Computed properties of Cs2KNb3O9 (P3m1)

Cs2KNb3O9 was built from KNbO3 (R3m) by replacing 66.7% of the K by Cs in an ordered pattern.

VASP relaxed the cell in r2SCAN, with PBE PAW potentials (O, K_sv, Nb_sv, Cs_sv), a 520 eV cutoff, Gaussian smearing of 0.02 eV. That geometry also served for the hybrid HSE06 (Quantum ESPRESSO). A copy was also relaxed with PBEsol (VASP) and the machine-learned potential PET-OMat-S.

Computing times, on virtual CPUs of a shared Intel Xeon server
Method | k-points | One run
r2SCAN (VASP) | 5×5×4 | not given
PBEsol (VASP) | 5×5×4 | not given
LAK (VASP) | 5×5×4 | not given
TASK (GPAW) | 5×5×4 | 15 min on 8 CPUs
HSE06 (Quantum ESPRESSO) | 3×3×2 | not given
DD-r2SCANH (VASP) | 3×3×2 | not given
PET-OMat-S | n/a | under 1 s on 1 CPU
One run is the wall time to compute the 15-atom cell from scratch, at fixed geometry with those k-points, plus any analysis of its bands, orbitals and charges, which differs between methods. One run of DD-r2SCANH (VASP) leaves out the run for its permittivity.

A machine-learned potential finds that this structure, once disturbed, distorts and gains at least 88 meV per atom.

Trigonal, P3m1 (No. 156), with a = 5.887 Å, c = 7.248 Å
O 3d (0.1583, 0.3166, 0.651), 3d (0.0129, 0.5064, 0.980), 3d (0.3438, 0.1719, 0.306)
K 1a (0, 0, 0.006)
Cs 1b (1/3, 2/3, 0.335), 1c (2/3, 1/3, 0.663)
Nb 1a (0, 0, 0.524), 1b (1/3, 2/3, 0.857), 1c (2/3, 1/3, 0.183)

Nb has 6 O at 1.86 to 2.36 Å.

At 0 K, PBEsol finds it unstable against strain.

Property | Method and value
Band gap (eV) | r2SCAN gives 3.30, HSE06 gives 4.27, PBEsol gives 2.69
Formation energy (eV/atom) | r2SCAN gives −2.662, PBEsol gives −2.507
Volume per atom (Å³) | r2SCAN gives 14.51, PBEsol gives 14.07, PET-OMat-S gives 15.24
Mean static permittivity | PBEsol gives 18.0
Harmonic-mean electron mass (m_e) | r2SCAN gives 1.679, PBEsol gives 1.398
Long-wavelength refractive index | PBEsol gives 2.27

In r2SCAN the gap is indirect; the valence edge is mainly O p; the conduction edge is mainly Nb d.